Relaxed structures: LiMo3S6

Hydrostatic pressure was applied to LiMo3S6. The atoms and the lattice relaxed at each pressure.

LiMo3S6 (P-3m1), at 1.5 GPa, relaxed in PBE+D3(BJ) (VASP):
{"group": "P-3m1", "cell": {"a": 3.19, "c": 17.597}, "sites": [["Li", "1b", 0, 0, 0.5], ["Mo", "1a", 0, 0, 0], ["Mo", "2c", 0, 0, 0.3179], ["S", "2d", "1/3", "2/3", 0.0886], ["S", "2d", "1/3", "2/3", 0.4095], ["S", "2d", "1/3", "2/3", 0.7699]]}

LiMo3S6 (P-3m1), at 3 GPa, relaxed in PBE+D3(BJ) (VASP):
{"group": "P-3m1", "cell": {"a": 3.178, "c": 17.388}, "sites": [["Li", "1b", 0, 0, 0.5], ["Mo", "1a", 0, 0, 0], ["Mo", "2c", 0, 0, 0.3168], ["S", "2d", "1/3", "2/3", 0.0896], ["S", "2d", "1/3", "2/3", 0.4094], ["S", "2d", "1/3", "2/3", 0.7721]]}

LiMo3S6 (P-3m1), at 4.5 GPa, relaxed in PBE+D3(BJ) (VASP):
{"group": "P-3m1", "cell": {"a": 3.167, "c": 17.216}, "sites": [["Li", "1b", 0, 0, 0.5], ["Mo", "1a", 0, 0, 0], ["Mo", "2c", 0, 0, 0.3159], ["S", "2d", "1/3", "2/3", 0.0906], ["S", "2d", "1/3", "2/3", 0.4095], ["S", "2d", "1/3", "2/3", 0.7739]]}
